Relaxed structures: TiW8

Films of TiW8 were cut with (100) or (110) faces. Each has the bulk's composition, and bare surfaces. The in-plane lattice was held at the bulk's, and all atoms relaxed.

The (100) surface of TiW8 (I4/mmm), 9.5 Å film, relaxed in r2SCAN (VASP):
18
Lattice="9.514 0 0 0 3.1657 0 0 0 20.9036" pbc="T T F"
W 0 0 6.497
W 2.707 0 6.551
W 6.806 0 6.551
Ti 4.757 1.583 7.884
W 1.528 1.583 8.136
W 7.986 1.583 8.136
W 3.16 0 9.636
W 6.354 0 9.636
W 0 0 9.792
W 4.757 1.583 11.111
W 1.597 1.583 11.268
W 7.917 1.583 11.268
W 3.229 0 12.768
W 6.285 0 12.768
Ti 0 0 13.019
W 2.049 1.583 14.353
W 4.757 1.583 14.407
W 7.464 1.583 14.353

The (100) surface of TiW8 (I4/mmm), 9.5 Å film, relaxed in PBEsol (VASP):
18
Lattice="9.4626 0 0 0 3.1457 0 0 0 20.9036" pbc="T T F"
W 0 0 6.521
W 2.736 0 6.59
W 6.727 0 6.59
Ti 4.731 1.573 7.91
W 1.522 1.573 8.145
W 7.94 1.573 8.145
W 3.146 0 9.638
W 6.316 0 9.638
W 0 0 9.783
W 4.731 1.573 11.12
W 1.585 1.573 11.265
W 7.878 1.573 11.265
W 3.209 0 12.759
W 6.254 0 12.759
Ti 0 0 12.993
W 1.995 1.573 14.314
W 7.467 1.573 14.314
W 4.731 1.573 14.383

The (110) surface of TiW8 (I4/mmm), 13.4 Å film, relaxed in r2SCAN (VASP):
18
Lattice="3.1657 0 0 -1.5828 6.7274 0 0 0 24.1774" pbc="T T F"
W 0 0 6.518
W 1.583 2.214 6.558
W 0 4.514 6.558
Ti 1.583 0 8.733
W 0 2.257 8.713
W 1.583 4.47 8.713
W 0 0 10.99
W 1.583 2.239 10.967
W 0 4.489 10.967
W 1.583 0 13.187
W 0 2.239 13.21
W 1.583 4.489 13.21
Ti 0 0 15.444
W 1.583 2.257 15.465
W 0 4.47 15.465
W 0 2.214 17.619
W 1.583 4.514 17.619
W 1.583 0 17.659

The (110) surface of TiW8 (I4/mmm), 13.4 Å film, relaxed in PBEsol (VASP):
18
Lattice="3.1457 0 0 -1.5729 6.6911 0 0 0 24.1774" pbc="T T F"
W 0 0 6.559
W 1.573 2.204 6.588
W 0 4.487 6.588
W 0 2.241 8.732
W 1.573 4.45 8.732
Ti 1.573 0 8.753
W 0 0 10.991
W 1.573 2.227 10.973
W 0 4.464 10.973
W 1.573 0 13.186
W 0 2.227 13.205
W 1.573 4.464 13.205
Ti 0 0 15.424
W 1.573 2.241 15.445
W 0 4.45 15.445
W 1.573 0 17.619
W 0 2.204 17.59
W 1.573 4.487 17.59
